Relaxed structures: SrMg2N2

Biaxial strain was applied to SrMg2N2 in the (0001) plane. Positive strain is tensile. Indices refer to the conventional cell of the ordered crystal (P-3m1). The atoms and the rest of the lattice relaxed, so that the only stress is the imposed one.

SrMg2N2 (P-3m1), -1.2% biaxial strain in the (0001) plane, relaxed in PBE (VASP):
{"group": "P-3m1", "cell": {"a": 3.596, "c": 6.44}, "sites": [["Mg", "2d", "1/3", "2/3", 0.1319], ["N", "2d", "1/3", "2/3", 0.7796], ["Sr", "1b", 0, 0, 0.5]]}

SrMg2N2 (P-3m1), -2.4% biaxial strain in the (0001) plane, relaxed in PBE (VASP):
{"group": "P-3m1", "cell": {"a": 3.552, "c": 6.484}, "sites": [["Mg", "2d", "1/3", "2/3", 0.1326], ["N", "2d", "1/3", "2/3", 0.7791], ["Sr", "1b", 0, 0, 0.5]]}

SrMg2N2 (P-3m1), -3.6% biaxial strain in the (0001) plane, relaxed in PBE (VASP):
{"group": "P-3m1", "cell": {"a": 3.508, "c": 6.532}, "sites": [["Mg", "2d", "1/3", "2/3", 0.1334], ["N", "2d", "1/3", "2/3", 0.7782], ["Sr", "1b", 0, 0, 0.5]]}

SrMg2N2 (P-3m1), -3.6% biaxial strain in the (0001) plane, other dimensions held, relaxed in PBE (VASP):
{"group": "P-3m1", "cell": {"a": 3.508, "c": 6.397}, "sites": [["Mg", "2d", "1/3", "2/3", 0.1325], ["N", "2d", "1/3", "2/3", 0.7783], ["Sr", "1b", 0, 0, 0.5]]}
